Computed properties of Al3Ga3ReO12 (R3)

Al3Ga3ReO12 was modelled from In3Ga3WO12 (R3; itself made from In6WO12 by substitution) by replacing In by Al, then replacing W by Re.

Structure relaxed by PBEsol in the program VASP. Also run on that structure: MS2 (GPAW). Relaxed separately: the machine-learned potential PET-OMat-S.

Computing times, on virtual CPUs of a shared server
Method | k-points | One run
PBEsol (VASP) | 6×6×6 | not given
MS2 (GPAW) | 6×6×6 | 13 min on 8 CPUs
PET-OMat-S | n/a | under 1 s on 1 CPU
One run is the wall time to compute the 19-atom cell from scratch, at fixed geometry with those k-points, plus any analysis of its bands, orbitals and charges, which differs between methods.

The density of states is a broadened average over interpolated bands, and can be 20% or more from the value at the Fermi level itself. Spin-orbit coupling is left out of the properties listed below, though the crystal holds Re. The spins were started parallel, and another order may lie lower.

The crystal is trigonal, R3 (No. 146, hexagonal axes), with a = 8.776 Å, c = 8.168 Å. Its sites are O 9b (0.2003, 0.0112, 0.615), 9b (0.2048, 0.2156, 0.389), 9b (0.1851, 0.0017, 0.125), 9b (0.6626, 0.1469, 0.207); Ga 9b (0.1123, 0.4270, 0.029); Al 9b (0.0955, 0.6475, 0.304); Re 3a (0, 0, 0.997).

Property | Method and value
Band gap (eV) | PBEsol gives 0.00, MS2 gives 0.21
Formation energy (eV/atom) | PBEsol gives −2.221
Spin moment per atom (μB) | PBEsol gives 0.05, MS2 gives 0.05
Volume per atom (Å³) | PBEsol gives 9.56, PET-OMat-S gives 9.84
Bulk modulus (GPa) | PET-OMat-S gives 199
Density of states within 0.4 eV of E_F (states/eV per atom) | PBEsol gives 0.17

It has no band gap in PBEsol, and the states at the Fermi level are mainly Re d and O p.

At 0 K, PET-OMat-S finds no imaginary vibration at the zone centre.